Relaxed structures: Sc5AlGaN7

Biaxial strain was applied to Sc5AlGaN7 in the (0001) plane. Positive strain is tensile. The atoms and the rest of the lattice relaxed, so that the only stress is the imposed one.

Sc5AlGaN7 (R3m), -0.5% biaxial strain in the (0001) plane, relaxed in r2SCAN (VASP):
{"group": "R3m", "cell": {"a": 3.107, "c": 53.426}, "sites": [["Al", "3a", 0, 0, 0.5699], ["Ga", "3a", 0, 0, 0.859], ["N", "3a", 0, 0, 0.0722], ["N", "3a", 0, 0, 0.2155], ["N", "3a", 0, 0, 0.3562], ["N", "3a", 0, 0, 0.5037], ["N", "3a", 0, 0, 0.6403], ["N", "3a", 0, 0, 0.7881], ["N", "3a", 0, 0, 0.9243], ["Sc", "3a", 0, 0, 0.1461], ["Sc", "3a", 0, 0, 0.2822], ["Sc", "3a", 0, 0, 0.4301], ["Sc", "3a", 0, 0, 0.7141], ["Sc", "3a", 0, 0, 0.9982]]}

Sc5AlGaN7 (R3m), -0.5% biaxial strain in the (0001) plane, relaxed in PBEsol (VASP):
{"group": "R3m", "cell": {"a": 3.09, "c": 53.092}, "sites": [["Al", "3a", 0, 0, 0.4299], ["Ga", "3a", 0, 0, 0.1412], ["N", "3a", 0, 0, 0.0754], ["N", "3a", 0, 0, 0.212], ["N", "3a", 0, 0, 0.3595], ["N", "3a", 0, 0, 0.4966], ["N", "3a", 0, 0, 0.6437], ["N", "3a", 0, 0, 0.7845], ["N", "3a", 0, 0, 0.9279], ["Sc", "3a", 0, 0, 0.0017], ["Sc", "3a", 0, 0, 0.2859], ["Sc", "3a", 0, 0, 0.57], ["Sc", "3a", 0, 0, 0.7176], ["Sc", "3a", 0, 0, 0.8541]]}

Sc5AlGaN7 (R3m), -1% biaxial strain in the (0001) plane, relaxed in r2SCAN (VASP):
{"group": "R3m", "cell": {"a": 3.091, "c": 53.53}, "sites": [["Al", "3a", 0, 0, 0.4301], ["Ga", "3a", 0, 0, 0.141], ["N", "3a", 0, 0, 0.0758], ["N", "3a", 0, 0, 0.2119], ["N", "3a", 0, 0, 0.3597], ["N", "3a", 0, 0, 0.4962], ["N", "3a", 0, 0, 0.6438], ["N", "3a", 0, 0, 0.7845], ["N", "3a", 0, 0, 0.9278], ["Sc", "3a", 0, 0, 0.0018], ["Sc", "3a", 0, 0, 0.2859], ["Sc", "3a", 0, 0, 0.5699], ["Sc", "3a", 0, 0, 0.7178], ["Sc", "3a", 0, 0, 0.8539]]}

Sc5AlGaN7 (R3m), -1% biaxial strain in the (0001) plane, relaxed in PBEsol (VASP):
{"group": "R3m", "cell": {"a": 3.075, "c": 53.204}, "sites": [["Al", "3a", 0, 0, 0.4299], ["Ga", "3a", 0, 0, 0.1411], ["N", "3a", 0, 0, 0.0755], ["N", "3a", 0, 0, 0.212], ["N", "3a", 0, 0, 0.3595], ["N", "3a", 0, 0, 0.4965], ["N", "3a", 0, 0, 0.6437], ["N", "3a", 0, 0, 0.7845], ["N", "3a", 0, 0, 0.9279], ["Sc", "3a", 0, 0, 0.0017], ["Sc", "3a", 0, 0, 0.2859], ["Sc", "3a", 0, 0, 0.57], ["Sc", "3a", 0, 0, 0.7176], ["Sc", "3a", 0, 0, 0.8541]]}

Sc5AlGaN7 (R3m), -1.5% biaxial strain in the (0001) plane, relaxed in r2SCAN (VASP):
{"group": "R3m", "cell": {"a": 3.076, "c": 53.635}, "sites": [["Al", "3a", 0, 0, 0.5699], ["Ga", "3a", 0, 0, 0.8591], ["N", "3a", 0, 0, 0.0722], ["N", "3a", 0, 0, 0.2155], ["N", "3a", 0, 0, 0.3562], ["N", "3a", 0, 0, 0.5038], ["N", "3a", 0, 0, 0.6403], ["N", "3a", 0, 0, 0.7881], ["N", "3a", 0, 0, 0.9242], ["Sc", "3a", 0, 0, 0.1461], ["Sc", "3a", 0, 0, 0.2822], ["Sc", "3a", 0, 0, 0.4301], ["Sc", "3a", 0, 0, 0.7141], ["Sc", "3a", 0, 0, 0.9982]]}

Sc5AlGaN7 (R3m), -1.5% biaxial strain in the (0001) plane, relaxed in PBEsol (VASP):
{"group": "R3m", "cell": {"a": 3.059, "c": 53.318}, "sites": [["Al", "3a", 0, 0, 0.4299], ["Ga", "3a", 0, 0, 0.1411], ["N", "3a", 0, 0, 0.0755], ["N", "3a", 0, 0, 0.212], ["N", "3a", 0, 0, 0.3596], ["N", "3a", 0, 0, 0.4965], ["N", "3a", 0, 0, 0.6437], ["N", "3a", 0, 0, 0.7845], ["N", "3a", 0, 0, 0.9279], ["Sc", "3a", 0, 0, 0.0017], ["Sc", "3a", 0, 0, 0.2859], ["Sc", "3a", 0, 0, 0.57], ["Sc", "3a", 0, 0, 0.7176], ["Sc", "3a", 0, 0, 0.8541]]}

Sc5AlGaN7 (R3m), -1.5% biaxial strain in the (0001) plane, other dimensions held, relaxed in r2SCAN (VASP):
{"group": "R3m", "cell": {"a": 3.076, "c": 53.323}, "sites": [["Al", "3a", 0, 0, 0.5699], ["Ga", "3a", 0, 0, 0.8591], ["N", "3a", 0, 0, 0.0722], ["N", "3a", 0, 0, 0.2155], ["N", "3a", 0, 0, 0.3562], ["N", "3a", 0, 0, 0.5038], ["N", "3a", 0, 0, 0.6403], ["N", "3a", 0, 0, 0.7882], ["N", "3a", 0, 0, 0.9242], ["Sc", "3a", 0, 0, 0.1461], ["Sc", "3a", 0, 0, 0.2822], ["Sc", "3a", 0, 0, 0.4301], ["Sc", "3a", 0, 0, 0.7141], ["Sc", "3a", 0, 0, 0.9982]]}

Sc5AlGaN7 (R3m), -1.5% biaxial strain in the (0001) plane, other dimensions held, relaxed in PBEsol (VASP):
{"group": "R3m", "cell": {"a": 3.059, "c": 52.98}, "sites": [["Al", "3a", 0, 0, 0.4299], ["Ga", "3a", 0, 0, 0.1411], ["N", "3a", 0, 0, 0.0755], ["N", "3a", 0, 0, 0.212], ["N", "3a", 0, 0, 0.3596], ["N", "3a", 0, 0, 0.4965], ["N", "3a", 0, 0, 0.6437], ["N", "3a", 0, 0, 0.7845], ["N", "3a", 0, 0, 0.9279], ["Sc", "3a", 0, 0, 0.0017], ["Sc", "3a", 0, 0, 0.2859], ["Sc", "3a", 0, 0, 0.57], ["Sc", "3a", 0, 0, 0.7176], ["Sc", "3a", 0, 0, 0.8541]]}
